Relaxed structures: TiSiC2

Hydrostatic pressure was applied to TiSiC2. The atoms and the lattice relaxed at each pressure.

TiSiC2 (R3m), relaxed in WC (SIESTA):
{"group": "R3m", "cell": {"a": 3.187, "c": 16.063}, "sites": [["C", "3a", 0, 0, 0.5058], ["C", "3a", 0, 0, 0.995], ["Si", "3a", 0, 0, 0.6251], ["Ti", "3a", 0, 0, 0.1241]]}

TiSiC2 (R3m), at 1.5 GPa, relaxed in r2SCAN (VASP):
{"group": "R3m", "cell": {"a": 3.175, "c": 15.991}, "sites": [["C", "3a", 0, 0, 0.0057], ["C", "3a", 0, 0, 0.4935], ["Si", "3a", 0, 0, 0.3751], ["Ti", "3a", 0, 0, 0.8758]]}

TiSiC2 (R3m), at 1.5 GPa, relaxed in PBEsol (Quantum ESPRESSO):
{"group": "R3m", "cell": {"a": 3.16, "c": 15.944}, "sites": [["C", "3a", 0, 0, 0.5064], ["C", "3a", 0, 0, 0.9945], ["Si", "3a", 0, 0, 0.6252], ["Ti", "3a", 0, 0, 0.1239]]}

TiSiC2 (R3m), at 1.5 GPa, relaxed in r2SCAN-L (VASP):
{"group": "R3m", "cell": {"a": 3.173, "c": 15.992}, "sites": [["C", "3a", 0, 0, 0.0057], ["C", "3a", 0, 0, 0.4934], ["Si", "3a", 0, 0, 0.375], ["Ti", "3a", 0, 0, 0.8759]]}

TiSiC2 (R3m), at 1.5 GPa, relaxed in WC (SIESTA):
{"group": "R3m", "cell": {"a": 3.178, "c": 16.021}, "sites": [["C", "3a", 0, 0, 0.005], ["C", "3a", 0, 0, 0.4941], ["Si", "3a", 0, 0, 0.3749], ["Ti", "3a", 0, 0, 0.876]]}

TiSiC2 (R3m), at 3 GPa, relaxed in r2SCAN (VASP):
{"group": "R3m", "cell": {"a": 3.167, "c": 15.952}, "sites": [["C", "3a", 0, 0, 0.0057], ["C", "3a", 0, 0, 0.4934], ["Si", "3a", 0, 0, 0.375], ["Ti", "3a", 0, 0, 0.8759]]}

TiSiC2 (R3m), at 3 GPa, relaxed in r2SCAN-L (VASP):
{"group": "R3m", "cell": {"a": 3.165, "c": 15.953}, "sites": [["C", "3a", 0, 0, 0.0057], ["C", "3a", 0, 0, 0.4933], ["Si", "3a", 0, 0, 0.375], ["Ti", "3a", 0, 0, 0.8759]]}

TiSiC2 (R3m), at 3 GPa, relaxed in WC (SIESTA):
{"group": "R3m", "cell": {"a": 3.17, "c": 15.981}, "sites": [["C", "3a", 0, 0, 0.005], ["C", "3a", 0, 0, 0.4941], ["Si", "3a", 0, 0, 0.3748], ["Ti", "3a", 0, 0, 0.876]]}

TiSiC2 (R3m), at 4.5 GPa, relaxed in r2SCAN (VASP):
{"group": "R3m", "cell": {"a": 3.159, "c": 15.915}, "sites": [["C", "3a", 0, 0, 0.0057], ["C", "3a", 0, 0, 0.4934], ["Si", "3a", 0, 0, 0.375], ["Ti", "3a", 0, 0, 0.8759]]}

TiSiC2 (R3m), at 4.5 GPa, relaxed in PBEsol (Quantum ESPRESSO):
{"group": "R3m", "cell": {"a": 3.144, "c": 15.867}, "sites": [["C", "3a", 0, 0, 0.0055], ["C", "3a", 0, 0, 0.4936], ["Si", "3a", 0, 0, 0.3747], ["Ti", "3a", 0, 0, 0.8762]]}

TiSiC2 (R3m), at 4.5 GPa, relaxed in r2SCAN-L (VASP):
{"group": "R3m", "cell": {"a": 3.157, "c": 15.914}, "sites": [["C", "3a", 0, 0, 0.0058], ["C", "3a", 0, 0, 0.4933], ["Si", "3a", 0, 0, 0.375], ["Ti", "3a", 0, 0, 0.876]]}

TiSiC2 (R3m), at 4.5 GPa, relaxed in WC (SIESTA):
{"group": "R3m", "cell": {"a": 3.162, "c": 15.942}, "sites": [["C", "3a", 0, 0, 0.005], ["C", "3a", 0, 0, 0.4941], ["Si", "3a", 0, 0, 0.3748], ["Ti", "3a", 0, 0, 0.8761]]}
